Relaxed structures: InSbS3

A uniaxial stress strained InSbS3 along [010]. Positive strain is tensile. Indices refer to the conventional cell of the ordered crystal (Cmc21). The atoms and the rest of the lattice relaxed, so that the only stress is the imposed one.

InSbS3 (Cmc21), relaxed in r2SCAN+D3(BJ)-ATM (our DFT code):
{"group": "Cmc2_1", "cell": {"a": 3.784, "b": 19.125, "c": 6.606}, "sites": [["In", "4a", 0, 0.1581, 0.9971], ["S", "4a", 0, 0.0772, 0.6696], ["S", "4a", 0, 0.2568, 0.3544], ["S", "4a", 0, 0.4138, 0.6623], ["Sb", "4a", 0, 0.3516, 0.0036]]}

InSbS3 (Cmc21), relaxed in PBEsol+D3(BJ) (SIESTA):
{"group": "Cmc2_1", "cell": {"a": 3.798, "b": 18.065, "c": 6.455}, "sites": [["In", "4a", 0, 0.1533, 0.0022], ["S", "4a", 0, 0.0676, 0.6724], ["S", "4a", 0, 0.2535, 0.3491], ["S", "4a", 0, 0.4245, 0.6581], ["Sb", "4a", 0, 0.3546, 0.0051]]}

InSbS3 (Cmc21), -2.4% uniaxial strain along [010], relaxed in r2SCAN+D3(BJ) (our DFT code):
{"group": "Cmc2_1", "cell": {"a": 3.803, "b": 18.563, "c": 6.587}, "sites": [["In", "4a", 0, 0.1568, 0.9986], ["S", "4a", 0, 0.0737, 0.6708], ["S", "4a", 0, 0.2557, 0.3522], ["S", "4a", 0, 0.417, 0.661], ["Sb", "4a", 0, 0.354, 0.0043]]}

InSbS3 (Cmc21), -2.4% uniaxial strain along [010], relaxed in rVV10 (our DFT code):
{"group": "Cmc2_1", "cell": {"a": 3.878, "b": 18.541, "c": 6.765}, "sites": [["In", "4a", 0, 0.1512, 0.9964], ["S", "4a", 0, 0.0716, 0.6662], ["S", "4a", 0, 0.258, 0.3555], ["S", "4a", 0, 0.4208, 0.6646], ["Sb", "4a", 0, 0.3532, 0.0042]]}

InSbS3 (Cmc21), -2.4% uniaxial strain along [010], relaxed in r2SCAN+D3(BJ)-ATM (our DFT code):
{"group": "Cmc2_1", "cell": {"a": 3.802, "b": 18.663, "c": 6.603}, "sites": [["In", "4a", 0, 0.1568, 0.9981], ["S", "4a", 0, 0.0745, 0.6703], ["S", "4a", 0, 0.2561, 0.3528], ["S", "4a", 0, 0.4163, 0.6615], ["Sb", "4a", 0, 0.3534, 0.0042]]}

InSbS3 (Cmc21), -2.4% uniaxial strain along [010], relaxed in HSE06+D3(BJ) (our DFT code):
{"group": "Cmc2_1", "cell": {"a": 3.778, "b": 18.089, "c": 6.48}, "sites": [["In", "4a", 0, 0.1559, 0.9991], ["S", "4a", 0, 0.0711, 0.67], ["S", "4a", 0, 0.2549, 0.3533], ["S", "4a", 0, 0.4197, 0.6603], ["Sb", "4a", 0, 0.3552, 0.0043]]}

InSbS3 (Cmc21), -2.4% uniaxial strain along [010], relaxed in PBEsol+D3(BJ) (SIESTA):
{"group": "Cmc2_1", "cell": {"a": 3.833, "b": 17.638, "c": 6.461}, "sites": [["In", "4a", 0, 0.1519, 0.0031], ["S", "4a", 0, 0.0657, 0.6715], ["S", "4a", 0, 0.2533, 0.3491], ["S", "4a", 0, 0.4265, 0.6575], ["Sb", "4a", 0, 0.3556, 0.0056]]}

InSbS3 (Cmc21), -1.2% uniaxial strain along [010], relaxed in r2SCAN+D3(BJ) (our DFT code):
{"group": "Cmc2_1", "cell": {"a": 3.792, "b": 18.792, "c": 6.588}, "sites": [["In", "4a", 0, 0.1573, 0.998], ["S", "4a", 0, 0.0749, 0.6704], ["S", "4a", 0, 0.2562, 0.353], ["S", "4a", 0, 0.4159, 0.6614], ["Sb", "4a", 0, 0.3532, 0.0041]]}

InSbS3 (Cmc21), -1.2% uniaxial strain along [010], relaxed in rVV10 (our DFT code):
{"group": "Cmc2_1", "cell": {"a": 3.864, "b": 18.769, "c": 6.766}, "sites": [["In", "4a", 0, 0.1514, 0.9955], ["S", "4a", 0, 0.0727, 0.6652], ["S", "4a", 0, 0.2588, 0.3572], ["S", "4a", 0, 0.42, 0.6653], ["Sb", "4a", 0, 0.3523, 0.0036]]}

InSbS3 (Cmc21), -1.2% uniaxial strain along [010], relaxed in r2SCAN+D3(BJ)-ATM (our DFT code):
{"group": "Cmc2_1", "cell": {"a": 3.792, "b": 18.893, "c": 6.605}, "sites": [["In", "4a", 0, 0.1574, 0.5024], ["S", "4a", 0, 0.0758, 0.8301], ["S", "4a", 0, 0.2565, 0.1464], ["S", "4a", 0, 0.4152, 0.8381], ["Sb", "4a", 0, 0.3526, 0.4961]]}

InSbS3 (Cmc21), -1.2% uniaxial strain along [010], relaxed in HSE06+D3(BJ) (our DFT code):
{"group": "Cmc2_1", "cell": {"a": 3.765, "b": 18.312, "c": 6.478}, "sites": [["In", "4a", 0, 0.1566, 0.5013], ["S", "4a", 0, 0.0722, 0.83], ["S", "4a", 0, 0.2551, 0.1463], ["S", "4a", 0, 0.4185, 0.8395], ["Sb", "4a", 0, 0.3545, 0.4961]]}

InSbS3 (Cmc21), -1.2% uniaxial strain along [010], relaxed in PBEsol+D3(BJ) (SIESTA):
{"group": "Cmc2_1", "cell": {"a": 3.815, "b": 17.854, "c": 6.46}, "sites": [["In", "4a", 0, 0.1525, 0.0026], ["S", "4a", 0, 0.0667, 0.6719], ["S", "4a", 0, 0.2534, 0.3491], ["S", "4a", 0, 0.4255, 0.6579], ["Sb", "4a", 0, 0.3549, 0.0054]]}

InSbS3 (Cmc21), +1.2% uniaxial strain along [010], relaxed in r2SCAN+D3(BJ) (our DFT code):
{"group": "Cmc2_1", "cell": {"a": 3.775, "b": 19.248, "c": 6.591}, "sites": [["In", "4a", 0, 0.1586, 0.5029], ["S", "4a", 0, 0.0778, 0.8303], ["S", "4a", 0, 0.2568, 0.1455], ["S", "4a", 0, 0.4133, 0.838], ["Sb", "4a", 0, 0.3514, 0.4964]]}

InSbS3 (Cmc21), +1.2% uniaxial strain along [010], relaxed in rVV10 (our DFT code):
{"group": "Cmc2_1", "cell": {"a": 3.841, "b": 19.225, "c": 6.768}, "sites": [["In", "4a", 0, 0.1522, 0.506], ["S", "4a", 0, 0.0752, 0.836], ["S", "4a", 0, 0.2599, 0.1403], ["S", "4a", 0, 0.4179, 0.8337], ["Sb", "4a", 0, 0.3508, 0.4972]]}

InSbS3 (Cmc21), +1.2% uniaxial strain along [010], relaxed in r2SCAN+D3(BJ)-ATM (our DFT code):
{"group": "Cmc2_1", "cell": {"a": 3.776, "b": 19.352, "c": 6.609}, "sites": [["In", "4a", 0, 0.1586, 0.9966], ["S", "4a", 0, 0.0787, 0.6691], ["S", "4a", 0, 0.2572, 0.3551], ["S", "4a", 0, 0.4125, 0.6627], ["Sb", "4a", 0, 0.3507, 0.0034]]}

InSbS3 (Cmc21), +1.2% uniaxial strain along [010], relaxed in HSE06+D3(BJ) (our DFT code):
{"group": "Cmc2_1", "cell": {"a": 3.745, "b": 18.757, "c": 6.481}, "sites": [["In", "4a", 0, 0.1578, 0.5022], ["S", "4a", 0, 0.0747, 0.8306], ["S", "4a", 0, 0.2558, 0.1451], ["S", "4a", 0, 0.4162, 0.8388], ["Sb", "4a", 0, 0.3529, 0.4964]]}

InSbS3 (Cmc21), +1.2% uniaxial strain along [010], relaxed in PBEsol+D3(BJ) (SIESTA):
{"group": "Cmc2_1", "cell": {"a": 3.784, "b": 18.288, "c": 6.455}, "sites": [["In", "4a", 0, 0.154, 0.0018], ["S", "4a", 0, 0.0688, 0.6726], ["S", "4a", 0, 0.2537, 0.3491], ["S", "4a", 0, 0.4234, 0.6584], ["Sb", "4a", 0, 0.3538, 0.005]]}

InSbS3 (Cmc21), +2.4% uniaxial strain along [010], relaxed in r2SCAN+D3(BJ) (our DFT code) (doubtful):
{"group": "Cmc2_1", "cell": {"a": 3.769, "b": 19.476, "c": 6.594}, "sites": [["In", "4a", 0, 0.1592, 0.9967], ["S", "4a", 0, 0.0793, 0.6693], ["S", "4a", 0, 0.2571, 0.3552], ["S", "4a", 0, 0.4119, 0.6624], ["Sb", "4a", 0, 0.3504, 0.0034]]}

InSbS3 (Cmc21), +2.4% uniaxial strain along [010], relaxed in rVV10 (our DFT code):
{"group": "Cmc2_1", "cell": {"a": 3.833, "b": 19.453, "c": 6.768}, "sites": [["In", "4a", 0, 0.1527, 0.9934], ["S", "4a", 0, 0.0766, 0.6634], ["S", "4a", 0, 0.2604, 0.3608], ["S", "4a", 0, 0.4167, 0.6668], ["Sb", "4a", 0, 0.3499, 0.0025]]}

InSbS3 (Cmc21), +2.4% uniaxial strain along [010], relaxed in r2SCAN+D3(BJ)-ATM (our DFT code):
{"group": "Cmc2_1", "cell": {"a": 3.771, "b": 19.581, "c": 6.611}, "sites": [["In", "4a", 0, 0.1593, 0.9962], ["S", "4a", 0, 0.0803, 0.6687], ["S", "4a", 0, 0.2574, 0.3558], ["S", "4a", 0, 0.4111, 0.663], ["Sb", "4a", 0, 0.3497, 0.0032]]}

InSbS3 (Cmc21), +2.4% uniaxial strain along [010], relaxed in HSE06+D3(BJ) (our DFT code):
{"group": "Cmc2_1", "cell": {"a": 3.737, "b": 18.979, "c": 6.483}, "sites": [["In", "4a", 0, 0.1585, 0.9974], ["S", "4a", 0, 0.0761, 0.6692], ["S", "4a", 0, 0.2561, 0.3555], ["S", "4a", 0, 0.4149, 0.6614], ["Sb", "4a", 0, 0.3521, 0.0034]]}

InSbS3 (Cmc21), +2.4% uniaxial strain along [010], relaxed in PBEsol+D3(BJ) (SIESTA):
{"group": "Cmc2_1", "cell": {"a": 3.771, "b": 18.505, "c": 6.454}, "sites": [["In", "4a", 0, 0.1548, 0.0015], ["S", "4a", 0, 0.0701, 0.6728], ["S", "4a", 0, 0.2539, 0.3492], ["S", "4a", 0, 0.4222, 0.6587], ["Sb", "4a", 0, 0.3531, 0.0048]]}

InSbS3 (Cmc21), +2.4% uniaxial strain along [010], other dimensions held, relaxed in r2SCAN+D3(BJ) (our DFT code):
{"group": "Cmc2_1", "cell": {"a": 3.783, "b": 19.476, "c": 6.589}, "sites": [["In", "4a", 0, 0.1594, 0.997], ["S", "4a", 0, 0.0796, 0.6693], ["S", "4a", 0, 0.2568, 0.3552], ["S", "4a", 0, 0.4117, 0.662], ["Sb", "4a", 0, 0.3504, 0.0034]]}

InSbS3 (Cmc21), +2.4% uniaxial strain along [010], other dimensions held, relaxed in rVV10 (our DFT code):
{"group": "Cmc2_1", "cell": {"a": 3.852, "b": 19.453, "c": 6.766}, "sites": [["In", "4a", 0, 0.1527, 0.9936], ["S", "4a", 0, 0.077, 0.663], ["S", "4a", 0, 0.2603, 0.3614], ["S", "4a", 0, 0.4165, 0.6665], ["Sb", "4a", 0, 0.3497, 0.0025]]}

InSbS3 (Cmc21), +2.4% uniaxial strain along [010], other dimensions held, relaxed in r2SCAN+D3(BJ)-ATM (our DFT code):
{"group": "Cmc2_1", "cell": {"a": 3.783, "b": 19.581, "c": 6.606}, "sites": [["In", "4a", 0, 0.1596, 0.5035], ["S", "4a", 0, 0.0806, 0.8312], ["S", "4a", 0, 0.2571, 0.1442], ["S", "4a", 0, 0.4109, 0.8375], ["Sb", "4a", 0, 0.3497, 0.4967]]}

InSbS3 (Cmc21), +2.4% uniaxial strain along [010], other dimensions held, relaxed in HSE06+D3(BJ) (our DFT code):
{"group": "Cmc2_1", "cell": {"a": 3.754, "b": 18.979, "c": 6.479}, "sites": [["In", "4a", 0, 0.1587, 0.9976], ["S", "4a", 0, 0.0765, 0.6691], ["S", "4a", 0, 0.2558, 0.3558], ["S", "4a", 0, 0.4146, 0.661], ["Sb", "4a", 0, 0.352, 0.0034]]}

InSbS3 (Cmc21), +2.4% uniaxial strain along [010], other dimensions held, relaxed in PBEsol+D3(BJ) (SIESTA):
{"group": "Cmc2_1", "cell": {"a": 3.798, "b": 18.505, "c": 6.455}, "sites": [["In", "4a", 0, 0.1547, 0.0017], ["S", "4a", 0, 0.0706, 0.6722], ["S", "4a", 0, 0.2538, 0.3499], ["S", "4a", 0, 0.4218, 0.6583], ["Sb", "4a", 0, 0.3529, 0.0049]]}
